Relaxed structures: BiTaS2Se2

In a sheet of BiTaS2Se2, every S atom was replaced by O or Te. Each began in the structure of BiTaS2Se2, and the atoms and the in-plane lattice relaxed within its symmetry.

A sheet of BiTaS2Se2, relaxed in PBE (VASP):
6
Lattice="6.7802 0 0 0 3.5266 0 0 0 16.4827" pbc="T T F"
Se 2.018 0 6.49
S 5.985 1.763 6.67
Ta 0.107 0 8.192
Bi 3.576 1.763 8.277
S 6.018 1.763 9.764
Se 1.978 0 9.986

A sheet of BiTaO2Se2, unstable to distortion according to a learned potential, relaxed in PBE (VASP):
6
Lattice="6.7217 0 0 0 3.1194 0 0 0 16.2083" pbc="T T F"
Se 1.9 0 6.291
O 6.079 1.56 6.899
Ta 6.648 0 8.091
Bi 3.628 1.56 8.091
O 6.079 1.56 9.284
Se 1.9 0 9.892

A sheet of BiTaTe2Se2, relaxed in PBE (VASP):
6
Lattice="7.0107 0 0 0 3.8792 0 0 0 16.7384" pbc="T T F"
Te 6.023 1.94 6.484
Se 2.177 0 6.673
Ta 0.218 0 8.124
Bi 3.575 1.94 8.642
Se 2.045 0 10.123
Te 6.313 1.94 10.079
